Relaxed structures: Ti

Biaxial strain was applied to pure Ti in the (10-10) plane. Positive strain is tensile. The atoms and the rest of the lattice relaxed, so that the only stress is the imposed one.

Ti (P63/mmc), relaxed in optB86b-vdW (VASP):
{"group": "P6_3/mmc", "cell": {"a": 2.912, "c": 4.607}, "sites": [["Ti", "2c", "1/3", "2/3", 0.25]]}

Ti (P63/mmc), relaxed in MS1 (VASP):
{"group": "P6_3/mmc", "cell": {"a": 2.938, "c": 4.649}, "sites": [["Ti", "2c", "1/3", "2/3", 0.25]]}

Ti (P63/mmc), +0.5% biaxial strain in the (10-10) plane, relaxed in PBEsol (our DFT code):
{"group": "Cmcm", "cell": {"a": 2.917, "b": 5.003, "c": 4.609}, "sites": [["Ti", "4c", 0, 0.3316, 0.75]]}

Ti (P63/mmc), +0.5% biaxial strain in the (10-10) plane, relaxed in optB86b-vdW (VASP):
{"group": "Cmcm", "cell": {"a": 2.927, "b": 5.019, "c": 4.63}, "sites": [["Ti", "4c", 0, 0.3315, 0.75]]}

Ti (P63/mmc), +0.5% biaxial strain in the (10-10) plane, relaxed in r2SCAN (our DFT code):
{"group": "Cmcm", "cell": {"a": 2.95, "b": 5.063, "c": 4.66}, "sites": [["Ti", "4c", 0, 0.3318, 0.75]]}

Ti (P63/mmc), +1% biaxial strain in the (10-10) plane, relaxed in PBEsol (our DFT code):
{"group": "Cmcm", "cell": {"a": 2.931, "b": 4.978, "c": 4.632}, "sites": [["Ti", "4c", 0, 0.3299, 0.75]]}

Ti (P63/mmc), +1% biaxial strain in the (10-10) plane, relaxed in optB86b-vdW (VASP):
{"group": "Cmcm", "cell": {"a": 2.941, "b": 4.996, "c": 4.653}, "sites": [["Ti", "4c", 0, 0.3298, 0.75]]}

Ti (P63/mmc), +1% biaxial strain in the (10-10) plane, relaxed in r2SCAN (our DFT code):
{"group": "Cmcm", "cell": {"a": 2.965, "b": 5.042, "c": 4.683}, "sites": [["Ti", "4c", 0, 0.3303, 0.75]]}

Ti (P63/mmc), +1.5% biaxial strain in the (10-10) plane, relaxed in PBEsol (our DFT code):
{"group": "Cmcm", "cell": {"a": 2.946, "b": 4.955, "c": 4.655}, "sites": [["Ti", "4c", 0, 0.3282, 0.75]]}

Ti (P63/mmc), +1.5% biaxial strain in the (10-10) plane, relaxed in optB86b-vdW (VASP):
{"group": "Cmcm", "cell": {"a": 2.956, "b": 4.973, "c": 4.676}, "sites": [["Ti", "4c", 0, 0.3283, 0.75]]}

Ti (P63/mmc), +1.5% biaxial strain in the (10-10) plane, relaxed in r2SCAN (our DFT code):
{"group": "Cmcm", "cell": {"a": 2.98, "b": 5.021, "c": 4.707}, "sites": [["Ti", "4c", 0, 0.3289, 0.75]]}

Ti (P63/mmc), +1.5% biaxial strain in the (10-10) plane, relaxed in MS1 (VASP):
{"group": "Cmcm", "cell": {"a": 2.982, "b": 5.017, "c": 4.719}, "sites": [["Ti", "4c", 0, 0.3268, 0.75]]}

Ti (P63/mmc), +1.5% biaxial strain in the (10-10) plane, relaxed in WC (SIESTA):
{"group": "Cmcm", "cell": {"a": 2.95, "b": 4.952, "c": 4.653}, "sites": [["Ti", "4c", 0, 0.3271, 0.75]]}

Ti (P63/mmc), +1.5% biaxial strain in the (10-10) plane, other dimensions held, relaxed in PBEsol (our DFT code):
{"group": "Cmcm", "cell": {"a": 2.946, "b": 5.027, "c": 4.655}, "sites": [["Ti", "4c", 0, 0.3308, 0.75]]}

Ti (P63/mmc), +1.5% biaxial strain in the (10-10) plane, other dimensions held, relaxed in optB86b-vdW (VASP):
{"group": "Cmcm", "cell": {"a": 2.956, "b": 5.044, "c": 4.676}, "sites": [["Ti", "4c", 0, 0.3307, 0.75]]}

Ti (P63/mmc), +1.5% biaxial strain in the (10-10) plane, other dimensions held, relaxed in r2SCAN (our DFT code):
{"group": "Cmcm", "cell": {"a": 2.98, "b": 5.085, "c": 4.707}, "sites": [["Ti", "4c", 0, 0.331, 0.75]]}
